Relaxed structures: Cu3Ga

One point defect at a time was put into Cu3Ga: Ga vacancy; Cu-on-Ga antisite; H interstitial. The perfect cell has 24 atoms. Its lattice was held, and the atoms relaxed.

Cu3Ga (P63/mmc), relaxed in PBE (VASP):
{"group": "P6_3/mmc", "cell": {"a": 5.258, "c": 4.251}, "sites": [["Cu", "6h", 0.1651, 0.3303, 0.25], ["Ga", "2d", "1/3", "2/3", 0.75]]}

A neutral Ga vacancy in Cu3Ga (P63/mmc), 24-atom cell, relaxed in PBE (VASP):
{"group": "R32", "cell": {"a": 9.108, "c": 12.753}, "sites": [["Cu", "9d", 0, 0.83, 0], ["Cu", "9e", 0, 0.504, 0.5], ["Cu", "18f", 0.0016, 0.8342, 0.3334], ["Cu", "18f", 0.0066, 0.5036, 0.1679], ["Ga", "6c", 0, 0, 0.1649], ["Ga", "9d", 0, 0.3353, 0]]}

A neutral Cu-on-Ga antisite in Cu3Ga (P63/mmc), 24-atom cell, relaxed in PBE (VASP):
{"group": "R32", "cell": {"a": 9.108, "c": 12.753}, "sites": [["Cu", "3b", 0, 0, 0.5], ["Cu", "9d", 0, 0.8313, 0], ["Cu", "9e", 0, 0.5042, 0.5], ["Cu", "18f", 0, 0.8328, 0.3338], ["Cu", "18f", 0.0027, 0.5018, 0.1668], ["Ga", "6c", 0, 0, 0.1661], ["Ga", "9d", 0, 0.334, 0]]}

A neutral H interstitial in Cu3Ga (P63/mmc), 24-atom cell, relaxed in PBE (VASP):
25
Lattice="-5.2584 0 -4.251 2.6292 4.5539 -4.251 2.6292 -4.5539 -4.251" pbc="T T T"
Cu -0.058 -1.532 -9.552
Cu -1.373 0.687 -9.559
Cu 1.236 0.719 -9.539
Cu -1.353 -0.781 -7.485
Cu -2.689 -3.083 -7.42
Ga -0.06 -3.077 -7.414
Cu 1.265 -0.789 -7.426
Cu 3.905 -0.785 -7.427
Ga -2.689 1.496 -7.423
Cu -0.044 1.482 -7.422
Ga 2.564 1.476 -7.406
Cu -1.386 3.786 -7.41
H -1.242 -0.716 -5.816
Cu 1.271 -3.844 -5.29
Ga -2.828 -1.627 -5.266
Cu 0.051 -1.598 -5.263
Ga 2.587 -1.564 -5.304
Cu -4.014 0.711 -5.293
Cu 1.263 0.731 -5.286
Cu -1.354 0.842 -5.261
Ga -0.051 3.022 -5.294
Cu 2.531 3.026 -5.296
Cu -1.365 -0.784 -3.177
Cu 1.248 -0.783 -3.164
Cu -0.044 1.466 -3.155
